Computed properties of Ge4S5Te3 (Cm)

Ge4S5Te3 was derived from Sn4S5Te3 (Cm; itself made from SnS2 by substitution) by replacing Sn by Ge.

Method
We optimised the atoms and lattice with plane-wave PBEsol in GPAW, keeping the symmetry. For comparison we relaxed it with the machine-learned potential PET-OMat-S.

Computing times, on virtual CPUs of a shared server
Method | k-points | One run
PBEsol (GPAW) | 5×5×5 | 3.6 min on 2 CPUs
PET-OMat-S | n/a | under 1 s on 1 CPU
One run is the wall time to compute the 12-atom cell from scratch, at fixed geometry with those k-points, plus any analysis of its bands, orbitals and charges, which differs between methods.

A machine-learned potential finds that this structure, once disturbed, distorts and gains at least 45 meV per atom. The density of states is a broadened average over interpolated bands, and can be 20% or more from the value at the Fermi level itself. The formation energy's elemental references include the S8 molecule.

Structure
The crystal is monoclinic (Cm). Its primitive cell in fractional coordinates:
a, b, c = 7.305, 7.305, 7.408 Å; α, β, γ = 123.25°, 123.25°, 57.46°
S 0.6321 0.6321 0.859
S 0.6355 0.6355 0.4027
S 0.1272 0.1272 0.3971
S 0.6254 0.1364 0.8781
S 0.1364 0.6254 0.8781
Ge 0.4007 0.4007 0.1194
Ge 0.8855 0.3876 0.6371
Ge 0.3876 0.8855 0.6371
Ge 0.3674 0.3674 0.6283
Te 0.062 0.6345 0.3347
Te 0.6345 0.062 0.3347
Te 0.1056 0.1056 0.8937

Stability
At 0 K, PET-OMat-S finds a vibration that is very soft or unstable.

Properties
Property | PBEsol | PET-OMat-S
Formation energy (eV/atom) | −0.138 | −0.059
Volume per atom (Å³) | 21.68 | 24.44
Density of states within 0.4 eV of E_F (states/eV per atom) | 0.38 | n/a

It has no band gap in PBEsol, and the states at the Fermi level are mainly Te p and S p.